Computed properties of ZrTa3Al2 (Fmm2)

This crystal was built from ZrTa3Ga2 (Fmm2) by replacing Ga by Al.

The geometry is from r2SCAN (500 eV cutoff) under symmetry constraints. Values from the hybrid HSE06 follow a separate relaxation.

Computing times, on virtual CPUs of a shared AMD EPYC server
Method | k-points | One run
r2SCAN | 9×9×9 | 88 s on 1 CPU
r2SCAN+SOC | 9×9×9 | 1.9 min on 2 CPUs
HSE06 | 7×7×7 | 66 s on 4 CPUs
HISS | 7×7×7 | 80 s on 4 CPUs
One run is the wall time to compute the 6-atom cell from scratch, at fixed geometry with those k-points, plus any analysis of its bands, orbitals and charges, which differs between methods.

The plasma energy is the unscreened one, from the bands' slopes on the Fermi surface, which was sampled on a fine grid of its own, and not on the k-mesh. It is not the plasmon's energy, which is shifted by transitions between bands. Among metals that have been measured, Drude fits to optical data mostly come within 10% of such values for simple and noble metals. They are up to about 40% lower for transition metals and their compounds, and lower still for strongly correlated ones. The mean over directions is a root mean square. Spin-orbit coupling can matter with Ta: in tests on metals with 5d elements, it lowered the plasma energy by 5% typically and 17% at most. The product ρλ of resistivity and mean free path follows from the Fermi surface alone, which was sampled on a fine grid of its own, and not on the k-mesh. It assumes one mean free path λ for all electrons, and gives neither ρ nor λ by itself. The smaller it is, the less resistivity a thin film's or wire's surfaces add. As a guide to real films it is rough: among metals that have been measured, fits to resistivity against thickness match it for some, and are larger for most, at times tenfold. The mean over directions is a harmonic one. Spin-orbit coupling can matter with Ta: in tests on W and Pt, it raised ρλ by 10 to 25%. HSE06 tends to make a metal's bands too wide and its moments too large, so a GGA is often nearer to measurement.

Orthorhombic, Fmm2 (No. 42), with a = 5.179 Å, b = 9.181 Å, c = 9.027 Å
Al 8b (1/4, 1/4, 0.402)
Zr 4a (0, 0, 0.003)
Ta 4a (0, 0, 0.315), 8c (0, 0.346, 0.153)

Method | Formation energy (eV/atom) | Volume per atom (Å³) | Drude plasma energy (mean over directions), in eV | Resistivity times mean free path, ρλ (mean over directions), in 10⁻¹⁶ Ω m²
r2SCAN | −0.226 | 17.88 | 3.04 | 20.6
HSE06 | −0.259 | 17.84 | n/a | n/a

It has no band gap in r2SCAN, and the states at the Fermi level are mainly Ta d and Zr d. It has none in HSE06 or HISS either.

At 0 K, PBEsol in a DFT program finds an imaginary vibration in a supercell of 48 atoms, which may only come from too few k-points.